Relaxed structures: TlBi

Films of TlBi with (110) faces were cut to different thicknesses. Each has the bulk's composition, and bare surfaces. The in-plane lattice was held at the bulk's, and all atoms relaxed.

TlBi (F-43m), relaxed in r2SCAN:
{"group": "F-43m", "cell": {"a": 6.904}, "sites": [["Bi", "4a", 0, 0, 0], ["Tl", "4c", 0.25, 0.25, 0.25]]}

TlBi (F-43m), relaxed in PBEsol:
{"group": "F-43m", "cell": {"a": 6.852}, "sites": [["Bi", "4a", 0, 0, 0], ["Tl", "4c", 0.25, 0.25, 0.25]]}

The (110) surface of TlBi (F-43m), 4.8 Å film, relaxed in r2SCAN:
4
Lattice="6.9035 0 0 0 4.8815 0 0 0 15.4225" pbc="T T F"
Bi 3.201 2.441 6.147
Tl 1.977 0 7.33
Tl 5.428 2.441 8.093
Bi 6.653 0 9.276

The (110) surface of TlBi (F-43m), 4.8 Å film, relaxed in PBEsol:
4
Lattice="6.852 0 0 0 4.8451 0 0 0 15.4225" pbc="T T F"
Bi 3.177 2.423 6.155
Tl 1.962 0 7.332
Tl 5.388 2.423 8.091
Bi 6.603 0 9.268

The (110) surface of TlBi (F-43m), 9.7 Å film, relaxed in r2SCAN (doubtful: the cells may differ in a second way, such as a distortion that only some of them made, so their differences needn't come from the stated change):
8
Lattice="6.9035 0 0 0 4.8815 0 0 0 20.2675" pbc="T T F"
Bi 3.291 2.441 6.133
Tl 2.005 0 7.293
Tl 5.235 2.441 8.377
Bi 6.728 0 9.314
Bi 3.276 2.441 10.953
Tl 1.783 0 11.89
Tl 5.456 2.441 12.975
Bi 6.743 0 14.135

The (110) surface of TlBi (F-43m), 9.7 Å film, relaxed in PBEsol (doubtful: the cells may differ in a second way, such as a distortion that only some of them made, so their differences needn't come from the stated change):
8
Lattice="6.852 0 0 0 4.8451 0 0 0 20.2675" pbc="T T F"
Bi 3.251 2.423 6.186
Tl 1.994 0 7.371
Tl 5.216 2.423 8.386
Bi 6.669 0 9.376
Bi 3.243 2.423 10.891
Tl 1.79 0 11.881
Tl 5.42 2.423 12.897
Bi 6.677 0 14.081

The (110) surface of TlBi (F-43m), 14.5 Å film, relaxed in r2SCAN (doubtful: the cells may differ in a second way, such as a distortion that only some of them made, so their differences needn't come from the stated change):
12
Lattice="6.9035 0 0 0 4.8815 0 0 0 25.1124" pbc="T T F"
Bi 3.313 2.441 6.168
Tl 2.022 0 7.333
Tl 5.234 2.441 8.427
Bi 6.739 0 9.345
Bi 3.327 2.441 10.979
Tl 1.801 0 11.867
Tl 5.253 2.441 13.246
Bi 6.779 0 14.134
Bi 3.287 2.441 15.767
Tl 1.782 0 16.685
Tl 5.474 2.441 17.78
Bi 6.765 0 18.944

The (110) surface of TlBi (F-43m), 14.5 Å film, relaxed in PBEsol (doubtful: the cells may differ in a second way, such as a distortion that only some of them made, so their differences needn't come from the stated change):
12
Lattice="6.852 0 0 0 4.8451 0 0 0 25.1124" pbc="T T F"
Bi 3.259 2.423 6.277
Tl 2.005 0 7.478
Tl 5.224 2.423 8.468
Bi 6.67 0 9.469
Bi 3.292 2.423 10.952
Tl 1.819 0 11.93
Tl 5.245 2.423 13.183
Bi 6.718 0 14.161
Bi 3.244 2.423 15.643
Tl 1.798 0 16.644
Tl 5.431 2.423 17.635
Bi 6.685 0 18.835

The (110) surface of TlBi (F-43m), 19.4 Å film, relaxed in r2SCAN (doubtful: the cells may differ in a second way, such as a distortion that only some of them made, so their differences needn't come from the stated change):
16
Lattice="6.9035 0 0 0 4.8815 0 0 0 29.9574" pbc="T T F"
Bi 3.323 2.441 6.211
Tl 2.03 0 7.372
Tl 5.245 2.441 8.466
Bi 6.746 0 9.385
Bi 3.338 2.441 11.014
Tl 1.809 0 11.902
Tl 5.249 2.441 13.288
Bi 6.778 0 14.162
Bi 3.326 2.441 15.795
Tl 1.797 0 16.67
Tl 5.26 2.441 18.055
Bi 6.789 0 18.944
Bi 3.295 2.441 20.572
Tl 1.793 0 21.492
Tl 5.482 2.441 22.585
Bi 6.775 0 23.746

The (110) surface of TlBi (F-43m), 19.4 Å film, relaxed in PBEsol (doubtful: the cells may differ in a second way, such as a distortion that only some of them made, so their differences needn't come from the stated change):
16
Lattice="6.852 0 0 0 4.8451 0 0 0 29.9574" pbc="T T F"
Bi 3.269 2.423 6.371
Tl 2.017 0 7.575
Tl 5.234 2.423 8.557
Bi 6.677 0 9.563
Bi 3.294 2.423 11.037
Tl 1.819 0 12.023
Tl 5.241 2.423 13.262
Bi 6.708 0 14.248
Bi 3.282 2.423 15.71
Tl 1.815 0 16.695
Tl 5.245 2.423 17.935
Bi 6.72 0 18.92
Bi 3.251 2.423 20.395
Tl 1.808 0 21.4
Tl 5.443 2.423 22.383
Bi 6.695 0 23.586
